Relaxed structures: InGaP2

Hydrostatic pressure was applied to InGaP2. The atoms and the lattice relaxed at each pressure.

InGaP2 (P3m1), relaxed in OFR2 (VASP):
{"group": "P3m1", "cell": {"a": 3.983, "c": 6.598}, "sites": [["Ga", "1a", 0, 0, 0.0007], ["In", "1b", "1/3", "2/3", 0.5031], ["P", "1a", 0, 0, 0.3573], ["P", "1b", "1/3", "2/3", 0.8889]]}

InGaP2 (P3m1), relaxed in PBEsol+D3(BJ) (SIESTA):
{"group": "P3m1", "cell": {"a": 3.974, "c": 6.582}, "sites": [["Ga", "1a", 0, 0, 0.9999], ["In", "1b", "1/3", "2/3", 0.5036], ["P", "1a", 0, 0, 0.3576], ["P", "1b", "1/3", "2/3", 0.8889]]}

InGaP2 (P3m1), at 0.5 GPa, relaxed in r2SCAN (VASP):
{"group": "P3m1", "cell": {"a": 3.991, "c": 6.608}, "sites": [["Ga", "1a", 0, 0, 0.0009], ["In", "1b", "1/3", "2/3", 0.5028], ["P", "1a", 0, 0, 0.3576], ["P", "1b", "1/3", "2/3", 0.8888]]}

InGaP2 (P3m1), at 0.5 GPa, relaxed in OFR2 (VASP):
{"group": "P3m1", "cell": {"a": 3.973, "c": 6.585}, "sites": [["Ga", "1a", 0, 0, 0.0006], ["In", "1b", "1/3", "2/3", 0.5033], ["P", "1a", 0, 0, 0.3572], ["P", "1b", "1/3", "2/3", 0.889]]}

InGaP2 (P3m1), at 1 GPa, relaxed in r2SCAN (VASP):
{"group": "P3m1", "cell": {"a": 3.982, "c": 6.596}, "sites": [["Ga", "1a", 0, 0, 0.0008], ["In", "1b", "1/3", "2/3", 0.503], ["P", "1a", 0, 0, 0.3574], ["P", "1b", "1/3", "2/3", 0.8888]]}

InGaP2 (P3m1), at 1 GPa, relaxed in OFR2 (VASP):
{"group": "P3m1", "cell": {"a": 3.964, "c": 6.572}, "sites": [["Ga", "1a", 0, 0, 0.0005], ["In", "1b", "1/3", "2/3", 0.5035], ["P", "1a", 0, 0, 0.357], ["P", "1b", "1/3", "2/3", 0.889]]}

InGaP2 (P3m1), at 1.5 GPa, relaxed in r2SCAN (VASP):
{"group": "P3m1", "cell": {"a": 3.973, "c": 6.584}, "sites": [["Ga", "1a", 0, 0, 0.0007], ["In", "1b", "1/3", "2/3", 0.5032], ["P", "1a", 0, 0, 0.3573], ["P", "1b", "1/3", "2/3", 0.8889]]}

InGaP2 (P3m1), at 1.5 GPa, relaxed in OFR2 (VASP):
{"group": "P3m1", "cell": {"a": 3.956, "c": 6.56}, "sites": [["Ga", "1a", 0, 0, 0.0004], ["In", "1b", "1/3", "2/3", 0.5036], ["P", "1a", 0, 0, 0.3569], ["P", "1b", "1/3", "2/3", 0.8891]]}

InGaP2 (P3m1), at 1.5 GPa, relaxed in PBEsol+D3(BJ) (SIESTA):
{"group": "P3m1", "cell": {"a": 3.947, "c": 6.546}, "sites": [["Ga", "1a", 0, 0, 0.9996], ["In", "1b", "1/3", "2/3", 0.5042], ["P", "1a", 0, 0, 0.3572], ["P", "1b", "1/3", "2/3", 0.889]]}
